Relaxed structures: Sn2Si4C5Ge

Biaxial strain was applied to Sn2Si4C5Ge in the (0001) plane. Positive strain is tensile. Indices refer to the conventional cell of the ordered crystal (P3m1). The atoms and the rest of the lattice relaxed, so that the only stress is the imposed one.

Sn2Si4C5Ge (P3m1), -1% biaxial strain in the (0001) plane, relaxed in rev-vdW-DF2 (VASP):
{"group": "P3m1", "cell": {"a": 3.136, "c": 19.353}, "sites": [["C", "1b", "1/3", "2/3", 0.3096], ["C", "1b", "1/3", "2/3", 0.6037], ["C", "1c", "2/3", "1/3", 0.1831], ["C", "1c", "2/3", "1/3", 0.4742], ["C", "1c", "2/3", "1/3", 0.7347], ["Ge", "1b", "1/3", "2/3", 0.8967], ["Si", "1b", "1/3", "2/3", 0.2124], ["Si", "1b", "1/3", "2/3", 0.5057], ["Si", "1b", "1/3", "2/3", 0.7677], ["Si", "1c", "2/3", "1/3", 0.6366], ["Sn", "1c", "2/3", "1/3", 0.0652], ["Sn", "1c", "2/3", "1/3", 0.3604]]}

Sn2Si4C5Ge (P3m1), -2% biaxial strain in the (0001) plane, relaxed in rev-vdW-DF2 (VASP):
{"group": "P3m1", "cell": {"a": 3.104, "c": 19.38}, "sites": [["C", "1b", "1/3", "2/3", 0.309], ["C", "1b", "1/3", "2/3", 0.6037], ["C", "1c", "2/3", "1/3", 0.1825], ["C", "1c", "2/3", "1/3", 0.4742], ["C", "1c", "2/3", "1/3", 0.7348], ["Ge", "1b", "1/3", "2/3", 0.897], ["Si", "1b", "1/3", "2/3", 0.212], ["Si", "1b", "1/3", "2/3", 0.5061], ["Si", "1b", "1/3", "2/3", 0.7682], ["Si", "1c", "2/3", "1/3", 0.637], ["Sn", "1c", "2/3", "1/3", 0.0649], ["Sn", "1c", "2/3", "1/3", 0.3608]]}

Sn2Si4C5Ge (P3m1), -3% biaxial strain in the (0001) plane, relaxed in rev-vdW-DF2 (VASP):
{"group": "P3m1", "cell": {"a": 3.072, "c": 19.406}, "sites": [["C", "1b", "1/3", "2/3", 0.3083], ["C", "1b", "1/3", "2/3", 0.6038], ["C", "1c", "2/3", "1/3", 0.1817], ["C", "1c", "2/3", "1/3", 0.4742], ["C", "1c", "2/3", "1/3", 0.7349], ["Ge", "1b", "1/3", "2/3", 0.8973], ["Si", "1b", "1/3", "2/3", 0.2116], ["Si", "1b", "1/3", "2/3", 0.5065], ["Si", "1b", "1/3", "2/3", 0.7687], ["Si", "1c", "2/3", "1/3", 0.6375], ["Sn", "1c", "2/3", "1/3", 0.0644], ["Sn", "1c", "2/3", "1/3", 0.3612]]}

Sn2Si4C5Ge (P3m1), -3% biaxial strain in the (0001) plane, other dimensions held, relaxed in rev-vdW-DF2 (VASP):
{"group": "P3m1", "cell": {"a": 3.072, "c": 19.326}, "sites": [["C", "1b", "1/3", "2/3", 0.3079], ["C", "1b", "1/3", "2/3", 0.6041], ["C", "1c", "2/3", "1/3", 0.1809], ["C", "1c", "2/3", "1/3", 0.4742], ["C", "1c", "2/3", "1/3", 0.7356], ["Ge", "1b", "1/3", "2/3", 0.8984], ["Si", "1b", "1/3", "2/3", 0.2109], ["Si", "1b", "1/3", "2/3", 0.5065], ["Si", "1b", "1/3", "2/3", 0.7695], ["Si", "1c", "2/3", "1/3", 0.6379], ["Sn", "1c", "2/3", "1/3", 0.0633], ["Sn", "1c", "2/3", "1/3", 0.3609]]}
